Crystal record: HfRh4Zn2Al (P4/mmm)

This crystal was built from HfRh4Zn2Ga (P4/mmm) by replacing Ga by Al.

Structure relaxed by r2SCAN in our DFT code. Relaxed separately: PBEsol (our DFT code) and the machine-learned potential PET-MAD-S 1.6.

Computing times, on virtual CPUs of a shared AMD EPYC server
Method | k-points | One run
r2SCAN (our DFT code) | 8×8×6 | 46 s on 1 CPU
PBEsol (our DFT code) | 8×8×6 | 33 s on 1 CPU
TM (VASP) | 8×8×6 | not given
PET-MAD-S 1.6 | n/a | under 1 s on 1 CPU
PBEsol+DMFT (w2dynamics) | 10×10×8 | not given
One run is the wall time to compute the 8-atom cell from scratch, at fixed geometry with those k-points, plus any analysis of its bands, orbitals and charges, which differs between methods. DMFT's k-points and times are for primitive cells, which can have fewer atoms, and one run covers its bands and all the iterations of its loop.

The resistivity is only the part that phonons cause in a perfect, ordered crystal, by the Boltzmann equation with harmonic phonons and no thermal expansion. In tests, half of 74 compounds measured 1.1 to 2 times r2SCAN's value, or 1.2 to 2.1 times PBEsol's, in part from their defects. A quarter measured more, carbides often several times as much, and a few about a third less than was computed. Spin-orbit coupling is left out, and can matter with Hf: in tests with Ta, W, Re, Ir and Pt, leaving it out put the resistivity 4 to 36% low. The mean over directions is the inverse of the mean conductivity, and is near a polycrystal's value.

The crystal is tetragonal (P4/mmm). Its primitive cell in extended XYZ format, in Å:
8
Lattice="4.2902 0 0 0 4.2902 0 0 0 6.1477" pbc="T T T"
Zn 0 0 3.074
Zn 2.145 2.145 0
Al 2.145 2.145 3.074
Rh 0 2.145 1.612
Rh 0 2.145 4.535
Rh 2.145 0 1.612
Rh 2.145 0 4.535
Hf 0 0 0

At 0 K, r2SCAN finds no imaginary vibration in a supercell of 144 atoms.

Property | Method and value
Formation energy (eV/atom) | r2SCAN gives −0.892, PBEsol gives −0.820, PET-MAD-S 1.6 gives −0.864
Volume per atom (Å³) | r2SCAN gives 14.14, PBEsol gives 13.98, PET-MAD-S 1.6 gives 14.27
Resistivity from phonons at 300 K (mean over directions), in μΩ cm | r2SCAN gives 7.63, PBEsol gives 8.14
Bulk modulus (GPa) | PBEsol gives 206, PET-MAD-S 1.6 gives 182

It has no band gap in r2SCAN, and the states at the Fermi level are mainly Rh d. Dynamical mean-field theory (PBEsol+DMFT in w2dynamics; U = 4.5 eV and J = 0.67 eV on Rh d) describes the paramagnet at 600 K. Such results depend on U and J. The paramagnet is a Fermi liquid. It has a mass enhancement of 1.1 and no large unscreened d moment.